Relaxed structures: Sc2NiIn8

One point defect at a time was put into Sc2NiIn8: Sc vacancy; B interstitial. The perfect cell has 33 atoms. Its lattice was held, and the atoms relaxed.

A neutral Sc vacancy in Sc2NiIn8 (P4/mmm), 33-atom cell, relaxed in r2SCAN:
{"group": "Cmm2", "cell": {"a": 6.378, "b": 19.134, "c": 11.739}, "sites": [["In", "2b", 0, 0.5, 0.3081], ["In", "2b", 0, 0.5, 0.6912], ["In", "4c", 0.25, 0.25, 0.1264], ["In", "4c", 0.25, 0.25, 0.4986], ["In", "4c", 0.25, 0.25, 0.8764], ["In", "4e", 0, 0.1624, 0.3081], ["In", "4e", 0, 0.166, 0.6907], ["In", "8f", 0.2458, 0.0812, 0.1282], ["In", "8f", 0.2459, 0.0818, 0.4955], ["In", "8f", 0.2494, 0.4162, 0.8766], ["Ni", "2a", 0, 0, 0.9971], ["Ni", "4e", 0, 0.3329, 0.0005], ["Sc", "2a", 0, 0, 0.6891], ["Sc", "4e", 0, 0.3315, 0.6906], ["Sc", "4e", 0, 0.3339, 0.3099]]}

A neutral Sc vacancy in Sc2NiIn8 (P4/mmm), 33-atom cell, relaxed in PBEsol:
{"group": "Cmm2", "cell": {"a": 6.33, "b": 18.989, "c": 11.634}, "sites": [["In", "2b", 0, 0.5, 0.3091], ["In", "2b", 0, 0.5, 0.6902], ["In", "4c", 0.25, 0.25, 0.1268], ["In", "4c", 0.25, 0.25, 0.4987], ["In", "4c", 0.25, 0.25, 0.8758], ["In", "4e", 0, 0.1628, 0.3089], ["In", "4e", 0, 0.166, 0.6898], ["In", "8f", 0.246, 0.0813, 0.1285], ["In", "8f", 0.2462, 0.0819, 0.4958], ["In", "8f", 0.2494, 0.4162, 0.876], ["Ni", "2a", 0, 0, 0.997], ["Ni", "4e", 0, 0.3329, 0.0005], ["Sc", "2a", 0, 0, 0.6893], ["Sc", "4e", 0, 0.3315, 0.6908], ["Sc", "4e", 0, 0.334, 0.3099]]}

A neutral Sc vacancy in Sc2NiIn8 (P4/mmm), 33-atom cell, relaxed in r2SCAN+rVV10:
{"group": "Cmm2", "cell": {"a": 6.343, "b": 19.029, "c": 11.685}, "sites": [["In", "2b", 0, 0.5, 0.3082], ["In", "2b", 0, 0.5, 0.6912], ["In", "4c", 0.25, 0.25, 0.1266], ["In", "4c", 0.25, 0.25, 0.4986], ["In", "4c", 0.25, 0.25, 0.8763], ["In", "4e", 0, 0.1623, 0.3082], ["In", "4e", 0, 0.166, 0.6906], ["In", "8f", 0.2457, 0.0812, 0.1285], ["In", "8f", 0.2458, 0.0817, 0.4952], ["In", "8f", 0.2494, 0.4162, 0.8765], ["Ni", "2a", 0, 0, 0.997], ["Ni", "4e", 0, 0.333, 0.0009], ["Sc", "2a", 0, 0, 0.6892], ["Sc", "4e", 0, 0.3317, 0.6903], ["Sc", "4e", 0, 0.3337, 0.31]]}

A neutral B interstitial in Sc2NiIn8 (P4/mmm), 33-atom cell, relaxed in r2SCAN:
{"group": "Cmm2", "cell": {"a": 6.378, "b": 19.134, "c": 11.739}, "sites": [["B", "2a", 0, 0, 0.8671], ["In", "2b", 0, 0.5, 0.3126], ["In", "2b", 0, 0.5, 0.6877], ["In", "4c", 0.25, 0.25, 0.1281], ["In", "4c", 0.25, 0.25, 0.5016], ["In", "4c", 0.25, 0.25, 0.8773], ["In", "4e", 0, 0.1672, 0.3117], ["In", "4e", 0, 0.1683, 0.6907], ["In", "8f", 0.242, 0.4131, 0.877], ["In", "8f", 0.2453, 0.4146, 0.1321], ["In", "8f", 0.2476, 0.4156, 0.4984], ["Ni", "2a", 0, 0, 0.0285], ["Ni", "4e", 0, 0.3324, 0.005], ["Sc", "2a", 0, 0, 0.3124], ["Sc", "2a", 0, 0, 0.675], ["Sc", "4e", 0, 0.3317, 0.3154], ["Sc", "4e", 0, 0.3339, 0.687]]}

A neutral B interstitial in Sc2NiIn8 (P4/mmm), 33-atom cell, relaxed in PBEsol:
{"group": "Cmm2", "cell": {"a": 6.33, "b": 18.989, "c": 11.634}, "sites": [["B", "2a", 0, 0, 0.8669], ["In", "2b", 0, 0.5, 0.3133], ["In", "2b", 0, 0.5, 0.6873], ["In", "4c", 0.25, 0.25, 0.1285], ["In", "4c", 0.25, 0.25, 0.5016], ["In", "4c", 0.25, 0.25, 0.8766], ["In", "4e", 0, 0.1673, 0.3126], ["In", "4e", 0, 0.1679, 0.6898], ["In", "8f", 0.2422, 0.4133, 0.8766], ["In", "8f", 0.245, 0.4145, 0.1327], ["In", "8f", 0.2474, 0.4155, 0.4984], ["Ni", "2a", 0, 0, 0.0297], ["Ni", "4e", 0, 0.3323, 0.0047], ["Sc", "2a", 0, 0, 0.3124], ["Sc", "2a", 0, 0, 0.6742], ["Sc", "4e", 0, 0.3316, 0.3152], ["Sc", "4e", 0, 0.3337, 0.6874]]}

A neutral B interstitial in Sc2NiIn8 (P4/mmm), 33-atom cell, relaxed in r2SCAN+rVV10:
{"group": "Cmm2", "cell": {"a": 6.343, "b": 19.029, "c": 11.685}, "sites": [["B", "2a", 0, 0, 0.8665], ["In", "2b", 0, 0.5, 0.3126], ["In", "2b", 0, 0.5, 0.6877], ["In", "4c", 0.25, 0.25, 0.1283], ["In", "4c", 0.25, 0.25, 0.5016], ["In", "4c", 0.25, 0.25, 0.8772], ["In", "4e", 0, 0.1672, 0.3118], ["In", "4e", 0, 0.1681, 0.6907], ["In", "8f", 0.2418, 0.4131, 0.8771], ["In", "8f", 0.2453, 0.4146, 0.1322], ["In", "8f", 0.2474, 0.4155, 0.4984], ["Ni", "2a", 0, 0, 0.0284], ["Ni", "4e", 0, 0.3323, 0.005], ["Sc", "2a", 0, 0, 0.3126], ["Sc", "2a", 0, 0, 0.6743], ["Sc", "4e", 0, 0.3317, 0.3155], ["Sc", "4e", 0, 0.3339, 0.687]]}
